Relaxed structures: CdSiAs2

In CdSiAs2, one Si atom in 8 was replaced by Ru or Rh. All runs used one cell of 32 atoms, in which the atoms and the lattice relaxed.

Ru substituting for Si in CdSiAs2 (I-42d), 1 in 8, relaxed in r2SCAN (VASP):
{"group": "I-4", "cell": {"a": 8.363, "c": 21.959}, "sites": [["As", "8g", 0.0176, 0.2314, 0.4382], ["As", "8g", 0.0207, 0.7304, 0.1879], ["As", "8g", 0.0208, 0.2283, 0.9372], ["As", "8g", 0.0229, 0.7269, 0.6872], ["Cd", "4e", 0, 0, 0.2516], ["Cd", "4f", 0, 0.5, 0.5019], ["Cd", "8g", 0.2493, 0.7498, 0.8745], ["Ru", "2d", 0, 0.5, 0.75], ["Si", "2a", 0, 0, 0], ["Si", "2b", 0, 0, 0.5], ["Si", "2c", 0, 0.5, 0.25], ["Si", "8g", 0.2478, 0.2511, 0.3759]]}

Ru substituting for Si in CdSiAs2 (I-42d), 1 in 8, relaxed in PBEsol (GPAW):
{"group": "I-4", "cell": {"a": 8.301, "c": 21.999}, "sites": [["As", "8g", 0.0156, 0.2339, 0.4382], ["As", "8g", 0.0182, 0.2306, 0.9371], ["As", "8g", 0.0186, 0.7332, 0.188], ["As", "8g", 0.02, 0.7273, 0.6876], ["Cd", "4e", 0, 0, 0.2521], ["Cd", "4f", 0, 0.5, 0.5021], ["Cd", "8g", 0.2499, 0.75, 0.8745], ["Ru", "2d", 0, 0.5, 0.75], ["Si", "2a", 0, 0, 0], ["Si", "2b", 0, 0, 0.5], ["Si", "2c", 0, 0.5, 0.25], ["Si", "8g", 0.248, 0.2505, 0.3756]]}

Rh substituting for Si in CdSiAs2 (I-42d), 1 in 8, spin-polarized, relaxed in r2SCAN (VASP):
{"group": "I-4", "cell": {"a": 8.379, "c": 21.893}, "sites": [["As", "8g", 0.0179, 0.2315, 0.4384], ["As", "8g", 0.0199, 0.7305, 0.188], ["As", "8g", 0.0219, 0.2283, 0.9369], ["As", "8g", 0.0219, 0.7289, 0.6874], ["Cd", "4e", 0, 0, 0.2518], ["Cd", "4f", 0, 0.5, 0.5022], ["Cd", "8g", 0.2493, 0.7497, 0.8749], ["Rh", "2d", 0, 0.5, 0.75], ["Si", "2a", 0, 0, 0], ["Si", "2b", 0, 0, 0.5], ["Si", "2c", 0, 0.5, 0.25], ["Si", "8g", 0.247, 0.2507, 0.3751]]}

Rh substituting for Si in CdSiAs2 (I-42d), 1 in 8, spin-polarized, relaxed in PBEsol (GPAW):
{"group": "I-4", "cell": {"a": 8.318, "c": 21.937}, "sites": [["As", "8g", 0.016, 0.2339, 0.4383], ["As", "8g", 0.0182, 0.729, 0.6877], ["As", "8g", 0.0183, 0.7334, 0.1883], ["As", "8g", 0.0193, 0.2307, 0.9368], ["Cd", "4e", 0, 0, 0.2525], ["Cd", "4f", 0, 0.5, 0.5021], ["Cd", "8g", 0.2492, 0.25, 0.1251], ["Rh", "2d", 0, 0.5, 0.75], ["Si", "2a", 0, 0, 0], ["Si", "2b", 0, 0, 0.5], ["Si", "2c", 0, 0.5, 0.25], ["Si", "8g", 0.2474, 0.2497, 0.3748]]}
